Computed properties of ZnPo (P63mc)

This crystal was derived from ZnPo (F-43m) by relaxing it anew from the wurtzite structure.

How was it computed?
Our DFT code relaxed the cell in r2SCAN, with our DFT code's soft PAW datasets, plane waves to 600 eV, Gaussian smearing of 0.1 eV. A copy was also relaxed with the hybrid HSE06 (our DFT code) and PBEsol (our DFT code).

Computing times, on virtual CPUs of a shared AMD EPYC server
Method | k-points | One run
r2SCAN (our DFT code) | 7×7×4 | 59 s on 1 CPU
PBEsol (our DFT code) | 7×7×4 | 39 s on 1 CPU
B3PW91 (VASP) | 4×4×2 | not given
HSE06 (our DFT code) | 7×7×4 | 57 s on 6 CPUs
One run is the wall time to compute the 4-atom cell from scratch, at fixed geometry with those k-points, plus any analysis of its bands, orbitals and charges, which differs between methods. Semilocal runs correct the energies, forces and stresses of B3PW91 (VASP) for a coarse k-mesh, and a single run's time leaves them out.

Spin-orbit coupling splits the 6p bands of Po by 2 eV or more, so the gaps, masses and densities of states of a method without it are rough.

What does the calculation predict?
Method | Band gap (eV) | Formation energy (eV/atom) | Volume per atom (Å³) | Bulk modulus (GPa)
r2SCAN | 0.16 | −0.307 | 31.68 | 42
HSE06 | 0.43 | −0.385 | 32.09 | 40
PBEsol | 0.00 | −0.146 | 30.99 | 43

The r2SCAN gap is so narrow that the bands may be crossed or inverted. GAM in the program VASP disagrees on the volume per atom, giving 36.00 Å³. Local-orbital LDA in the program SIESTA disagrees on the formation energy, giving 0.022 eV/atom.

What is known of its stability?
At 0 K, PBEsol finds no imaginary vibration at the zone centre, though PBEsol in the program VASP finds a vibration that is very soft or unstable. In r2SCAN another structure, of space group F-43m, lies 9 meV/atom lower.

Where are the atoms?
The crystal is hexagonal (P63mc). Its primitive cell in JSON:
{"lattice_angstrom": [[4.4623, 0.0, 0.0], [-2.2311, 3.8644, 0.0], [0.0, 0.0, 7.348]], "species": ["Zn", "Zn", "Po", "Po"], "fractional": [[0.3333, 0.6667, 0.0012], [0.6667, 0.3333, 0.5012], [0.3333, 0.6667, 0.3748], [0.6667, 0.3333, 0.8748]]}